Relaxed structures: Ti2SnSe6

Shear strain was applied to Ti2SnSe6 between [11-20] and [1-100]. The strain is the decrease of the right angle between them, in hundredths of a radian. Indices refer to the conventional cell of the ordered crystal (P-31m). On the hexagonal axes of the simpler crystal in which Sn and Ti aren't told apart, [11-20] is of the type <10-10> and [1-100] is of the type <11-20>. Only the atoms relaxed in the strained cells.

Ti2SnSe6 (P-31m), +1.2% shear strain between [11-20] and [1-100], relaxed in r2SCAN+D3(BJ) (VASP):
{"group": "P-1", "cell": {"a": 6.04, "b": 6.323, "c": 6.356, "alpha": 119.48, "beta": 90.0, "gamma": 90.0}, "sites": [["Se", "2i", 0.2521, 0.6506, 0.9999], ["Se", "2i", 0.2528, 0.9998, 0.6508], ["Se", "2i", 0.2532, 0.3488, 0.3489], ["Sn", "1a", 0, 0, 0], ["Ti", "2i", 0, 0.3332, 0.6652]]}

Ti2SnSe6 (P-31m), +1.2% shear strain between [11-20] and [1-100], relaxed in rev-vdW-DF2 (VASP):
{"group": "P-1", "cell": {"a": 5.941, "b": 6.341, "c": 6.375, "alpha": 119.48, "beta": 90.0, "gamma": 90.0}, "sites": [["Se", "2i", 0.2602, 0.6441, 0.9999], ["Se", "2i", 0.2613, 0.9998, 0.6445], ["Se", "2i", 0.2619, 0.355, 0.355], ["Sn", "1a", 0, 0, 0], ["Ti", "2i", 0, 0.3331, 0.6645]]}

Ti2SnSe6 (P-31m), +2.4% shear strain between [11-20] and [1-100], relaxed in r2SCAN+D3(BJ) (VASP):
{"group": "P-1", "cell": {"a": 6.04, "b": 6.29, "c": 6.356, "alpha": 118.97, "beta": 90.0, "gamma": 90.0}, "sites": [["Se", "2i", 0.2515, 0.6503, 0.9997], ["Se", "2i", 0.253, 0.9995, 0.6506], ["Se", "2i", 0.2537, 0.3486, 0.3487], ["Sn", "1a", 0, 0, 0], ["Ti", "2i", 0, 0.6673, 0.3365]]}

Ti2SnSe6 (P-31m), +2.4% shear strain between [11-20] and [1-100], relaxed in rev-vdW-DF2 (VASP):
{"group": "P-1", "cell": {"a": 5.941, "b": 6.308, "c": 6.375, "alpha": 118.97, "beta": 90.0, "gamma": 90.0}, "sites": [["Se", "2i", 0.2591, 0.6436, 0.9996], ["Se", "2i", 0.2617, 0.9997, 0.6443], ["Se", "2i", 0.2626, 0.3547, 0.3546], ["Sn", "1a", 0, 0, 0], ["Ti", "2i", 0, 0.6678, 0.3379]]}

Ti2SnSe6 (P-31m), +3.6% shear strain between [11-20] and [1-100], relaxed in r2SCAN+D3(BJ) (VASP):
{"group": "P-1", "cell": {"a": 6.04, "b": 6.257, "c": 6.357, "alpha": 118.44, "beta": 90.0, "gamma": 90.0}, "sites": [["Se", "2i", 0.2509, 0.6499, 0.9995], ["Se", "2i", 0.2533, 0.9993, 0.6503], ["Se", "2i", 0.2541, 0.3485, 0.3486], ["Sn", "1a", 0, 0, 0], ["Ti", "2i", 0.0002, 0.6679, 0.3382]]}

Ti2SnSe6 (P-31m), +3.6% shear strain between [11-20] and [1-100], relaxed in rev-vdW-DF2 (VASP):
{"group": "P-1", "cell": {"a": 5.941, "b": 6.275, "c": 6.375, "alpha": 118.44, "beta": 90.0, "gamma": 90.0}, "sites": [["Se", "2i", 0.2577, 0.6429, 0.9993], ["Se", "2i", 0.2623, 0.9995, 0.644], ["Se", "2i", 0.2632, 0.3546, 0.3541], ["Sn", "1a", 0, 0, 0], ["Ti", "2i", 0.0001, 0.6692, 0.3409]]}
